Relaxed structures: WMoSi4

Shear strain was applied to WMoSi4 between [001] and [010]. The strain is the decrease of the right angle between them, in hundredths of a radian. Indices refer to the conventional cell of the ordered crystal (C2/m). On the tetragonal axes of the simpler crystal in which Mo and W aren't told apart, [001] is of the type <100> and [010] is of the type <100>. Only the atoms relaxed in the strained cells.

WMoSi4 (C2/m), +1.5% shear strain between [001] and [010], relaxed in LDA (GPAW):
{"group": "P-1", "cell": {"a": 3.182, "b": 4.485, "c": 6.341, "alpha": 100.46, "beta": 103.86, "gamma": 110.45}, "sites": [["Mo", "1h", 0.5, 0.5, 0.5], ["Si", "2i", 0.1672, 0.5017, 0.8321], ["Si", "2i", 0.3324, 0.9972, 0.667], ["W", "1a", 0, 0, 0]]}

WMoSi4 (C2/m), +3% shear strain between [001] and [010], relaxed in LDA (GPAW):
{"group": "P-1", "cell": {"a": 3.182, "b": 4.477, "c": 6.324, "alpha": 100.81, "beta": 103.24, "gamma": 110.17}, "sites": [["Mo", "1h", 0.5, 0.5, 0.5], ["Si", "2i", 0.1674, 0.5017, 0.8322], ["Si", "2i", 0.3327, 0.9973, 0.667], ["W", "1a", 0, 0, 0]]}

WMoSi4 (C2/m), +4.5% shear strain between [001] and [010], relaxed in LDA (GPAW):
{"group": "P-1", "cell": {"a": 3.183, "b": 4.469, "c": 6.306, "alpha": 101.17, "beta": 102.61, "gamma": 109.88}, "sites": [["Mo", "1h", 0.5, 0.5, 0.5], ["Si", "2i", 0.1677, 0.5016, 0.8322], ["Si", "2i", 0.333, 0.9974, 0.667], ["W", "1a", 0, 0, 0]]}
